Trigonal HfZrGe2 from first principles

This crystal was derived from HfTiGe2 (R-3m; itself made from TiC by substitution) by replacing Ti by Zr.

How was it computed?
The geometry is from r2SCAN (our DFT code, 500 eV cutoff) under symmetry constraints. Values from the hybrid HSE06 (our DFT code) follow a separate relaxation.

Computing times, on virtual CPUs of a shared AMD EPYC server
Method | k-points | One run
r2SCAN (our DFT code) | 12×12×12 | 64 s on 1 CPU
TPSS (VASP) | 12×12×12 | not given
HSE06 (our DFT code) | 10×10×10 | 43 s on 8 CPUs
One run is the wall time to compute the 4-atom cell from scratch, at fixed geometry with those k-points, plus any analysis of its bands, orbitals and charges, which differs between methods.

The plasma energy is the unscreened one, from the bands' slopes on the Fermi surface, which was sampled on a fine grid of its own, and not on the k-mesh. It is not the plasmon's energy, which is shifted by transitions between bands. Among metals that have been measured, Drude fits to optical data mostly come within 10% of such values for simple and noble metals. They are up to about 40% lower for transition metals and their compounds, and lower still for strongly correlated ones. The mean over directions is a root mean square. Spin-orbit coupling can matter with Hf: in tests on metals with 5d elements, it lowered the plasma energy by 5% typically and 17% at most. The resistivity is only the part that phonons cause in a perfect, ordered crystal, by the Boltzmann equation with harmonic phonons and no thermal expansion. In tests, half of 74 compounds measured 1.1 to 2 times r2SCAN's value, or 1.2 to 2.1 times PBEsol's, in part from their defects. A quarter measured more, carbides often several times as much, and a few about a third less than was computed. Spin-orbit coupling is left out, and can matter with Hf: in tests with Ta, W, Re, Ir and Pt, leaving it out put the resistivity 4 to 36% low. The mean over directions is the inverse of the mean conductivity, and is near a polycrystal's value. HSE06 tends to make a metal's bands too wide and its moments too large, so a GGA is often nearer to measurement.

Where are the atoms?
data_HfZrGe2
_symmetry_space_group_name_H-M 'R-3m'
_symmetry_Int_Tables_number 166
_cell_length_a 3.851
_cell_length_b 3.851
_cell_length_c 18.836
_cell_angle_alpha 90
_cell_angle_beta 90
_cell_angle_gamma 120
loop_
_atom_site_label
_atom_site_fract_x
_atom_site_fract_y
_atom_site_fract_z
Zr1 0 0 0
Ge1 0 0 0.249
Hf1 0 0 0.5

What is known of its stability?
At 0 K, r2SCAN finds no imaginary vibration in a supercell of 256 atoms, though the machine-learned potential PET-MAD-S 1.6 finds it unstable, with imaginary vibration in a supercell of 32 atoms (down to 56i cm⁻¹).

What does the calculation predict?
Formation energy (eV/atom): r2SCAN gives −0.773, HSE06 gives −0.766
Volume per atom (Å³): r2SCAN gives 20.16, HSE06 gives 20.10
Resistivity from phonons at 300 K (mean over directions), in μΩ cm: r2SCAN gives 28.4
Drude plasma energy (mean over directions), in eV: r2SCAN gives 2.78

It has no band gap in r2SCAN, and the states at the Fermi level are mainly Ge p, Zr d and Hf d. It has none in HSE06 either.